Crystal record: InAu2Sb (P-1)

This crystal was built from InAu2Sb (Pm) by rearranging the In and Sb atoms into a pattern of space group P-1.

Structure relaxed by r2SCAN in the program VASP. Also run on that structure: the hybrid HSE06 (VASP). Relaxed separately: PBEsol (VASP) and the machine-learned potential MACE-MPA-0.

Computing times, on virtual CPUs of a shared Intel Xeon server
Method | k-points | One run
r2SCAN (VASP) | 5×5×4 | not given
r2SCAN (GPAW) | 5×5×4 | 14 min on 8 CPUs
PBEsol (VASP) | 5×5×4 | not given
TM (VASP) | 5×5×4 | not given
HSE06 (VASP) | 6×6×4 | not given
MACE-MPA-0 | n/a | under 1 s on 1 CPU
One run is the wall time to compute the 16-atom cell from scratch, at fixed geometry with those k-points, plus any analysis of its bands, orbitals and charges, which differs between methods. HSE06 (VASP) takes its exact exchange from every second k-point along each axis.

HSE06 tends to make a metal's bands too wide and its moments too large, so a GGA is often nearer to measurement. The density of states is a broadened average over interpolated bands, and can be 20% or more from the value at the Fermi level itself.

The crystal is triclinic (P-1). Its primitive cell in extended XYZ format, in Å:
16
Lattice="-2.8826 3.8645 -5.4847 2.8718 3.8141 5.4535 5.6103 0.0145 -5.3716" pbc="T T T"
In 2.592 3.858 -8.027
In 4.207 3.813 2.903
In 2.149 1.924 0.532
In 3.406 5.784 -4.945
Sb 5.545 3.845 -2.542
Sb 1.167 3.918 -2.636
Sb 3.574 1.865 -4.859
Sb 2.068 5.752 0.5
Au -2.822 3.851 -5.446
Au 4.257 3.876 0.115
Au 5.618 3.858 -5.338
Au 1.414 3.806 -5.464
Au -0.93 5.782 -2.163
Au 3.328 1.977 -2.031
Au -0.877 1.925 -2.157
Au 3.356 5.721 -2.157

Property | r2SCAN | HSE06 | PBEsol | MACE-MPA-0
Formation energy (eV/atom) | −0.130 | n/a | −0.134 | −0.130
Volume per atom (Å³) | 22.14 | n/a | 21.39 | 22.78
Bulk modulus (GPa) | n/a | n/a | n/a | 68
Density of states within 0.4 eV of E_F (states/eV per atom) | 0.39 | 0.33 | 0.41 | n/a

It has no band gap in r2SCAN. It has none in HSE06 either.

At 0 K, MACE-MPA-0 finds no imaginary vibration at the zone centre.